Relaxed structures: Pd2Te2SeS

In a sheet of Pd2Te2SeS, one Se atom in 4 was replaced by B, Cl or Br. All runs used one cell of 24 atoms, in which the atoms and the in-plane lattice relaxed.

A sheet of Pd2Te2SeS, relaxed in r2SCAN+D3(BJ):
24
Lattice="7.6429 0 0 -3.8214 6.6189 0 0 0 20.7829" pbc="T T F"
Te 0 2.206 6.519
Te 3.821 2.206 6.519
Te -1.911 5.516 6.519
Te 1.911 5.516 6.519
Pd 1.911 1.103 8.007
Pd 5.732 1.103 8.007
Pd 0 4.413 8.007
Pd 3.821 4.413 8.007
Se 0 0 9.297
Se 3.821 0 9.297
Se -1.911 3.309 9.297
Se 1.911 3.309 9.297
Te 0 2.206 11.677
Te 3.821 2.206 11.677
Te -1.911 5.516 11.677
Te 1.911 5.516 11.677
Pd 1.911 1.103 13.066
Pd 5.732 1.103 13.066
Pd 0 4.413 13.066
Pd 3.821 4.413 13.066
S 0 0 14.213
S 3.821 0 14.213
S -1.911 3.309 14.213
S 1.911 3.309 14.213

B substituting for Se in a sheet of Pd2Te2SeS, 1 in 4, relaxed in r2SCAN+D3(BJ):
24
Lattice="7.5426 0 0 -3.7713 6.5321 0 0 0 20.7829" pbc="T T F"
Te 3.771 2.177 6.333
Te 0 2.162 6.516
Te -1.899 5.451 6.516
Te 1.899 5.451 6.516
Pd 0 4.355 8.024
Pd 1.805 1.042 8.064
Pd 5.738 1.042 8.064
Pd 3.771 4.448 8.064
B 0 0 8.459
Se -1.885 3.266 9.359
Se 1.885 3.266 9.359
Se 0 6.531 9.359
Te 0 2.156 11.684
Te 3.771 2.177 11.732
Te -1.904 5.454 11.684
Te 1.904 5.454 11.684
Pd 1.884 1.088 13.147
Pd 5.659 1.088 13.147
Pd 0 4.355 13.079
Pd 3.771 4.357 13.147
S 0 0 14.297
S -1.862 3.28 14.294
S 1.862 3.28 14.294
S 0 6.505 14.294

Cl substituting for Se in a sheet of Pd2Te2SeS, 1 in 4, relaxed in r2SCAN+D3(BJ):
24
Lattice="7.6115 0 0 -3.8058 6.5918 0 0 0 20.7829" pbc="T T F"
Te 0 2.195 6.447
Te 3.806 2.197 6.38
Te -1.905 5.494 6.447
Te 1.905 5.494 6.447
Pd 1.96 1.131 7.917
Pd 5.652 1.131 7.917
Pd 3.806 4.329 7.917
Pd 0 4.395 7.954
Se 3.806 0.012 9.237
Se 1.914 3.29 9.237
Se 5.698 3.29 9.237
Cl 0 0 9.299
Te 3.806 2.197 11.707
Te 0 2.232 11.751
Te -1.873 5.476 11.751
Te 1.873 5.476 11.751
Pd 1.907 1.101 13.121
Pd 5.704 1.101 13.121
Pd 3.806 4.389 13.121
Pd 0 4.395 13.179
S 0 0 14.268
S 3.806 0.021 14.302
S 1.921 3.285 14.302
S 5.691 3.285 14.302

Br substituting for Se in a sheet of Pd2Te2SeS, 1 in 4, relaxed in r2SCAN+D3(BJ):
24
Lattice="7.6287 0 0 -3.8143 6.6066 0 0 0 20.7829" pbc="T T F"
Te 3.814 2.202 6.311
Te 0 2.203 6.423
Te -1.907 5.505 6.423
Te 1.907 5.505 6.423
Pd 1.98 1.143 7.88
Pd 5.649 1.143 7.88
Pd 3.814 4.321 7.88
Pd 0 4.404 7.926
Se 3.814 0.012 9.205
Se 1.917 3.297 9.205
Se 5.711 3.297 9.205
Br 0 0 9.362
Te 3.814 2.202 11.72
Te 0 2.246 11.788
Te -1.869 5.484 11.788
Te 1.869 5.484 11.788
Pd 1.914 1.105 13.14
Pd 5.715 1.105 13.14
Pd 3.814 4.397 13.14
Pd 0 4.404 13.225
S 0 0 14.286
S 3.814 0.03 14.325
S 1.933 3.288 14.325
S 5.696 3.288 14.325
